Relaxed structures: In3GaAs4

In In3GaAs4, every In atom was replaced by B, Al or Sc. Each began in the structure of In3GaAs4, and the atoms and the lattice relaxed within its symmetry.

GaB3As4 (P3m1), relaxed in PBEsol:
{"group": "P3m1", "cell": {"a": 3.488, "c": 11.786}, "sites": [["As", "1a", 0, 0, 0.4619], ["As", "1a", 0, 0, 0.9292], ["As", "1c", "2/3", "1/3", 0.161], ["As", "1c", "2/3", "1/3", 0.6954], ["B", "1a", 0, 0, 0.7521], ["B", "1c", "2/3", "1/3", 0.518], ["B", "1c", "2/3", "1/3", 0.9857], ["Ga", "1a", 0, 0, 0.2567]]}

Sc3GaAs4 (P3m1), held on the lattice of In3GaAs4, relaxed in PBEsol:
{"group": "P3m1", "cell": {"a": 4.219, "c": 13.914}, "sites": [["As", "1a", 0, 0, 0.4323], ["As", "1a", 0, 0, 0.9398], ["As", "1c", "2/3", "1/3", 0.1964], ["As", "1c", "2/3", "1/3", 0.6864], ["Ga", "1a", 0, 0, 0.254], ["Sc", "1a", 0, 0, 0.7508], ["Sc", "1c", "2/3", "1/3", 0.0033], ["Sc", "1c", "2/3", "1/3", 0.4968]]}
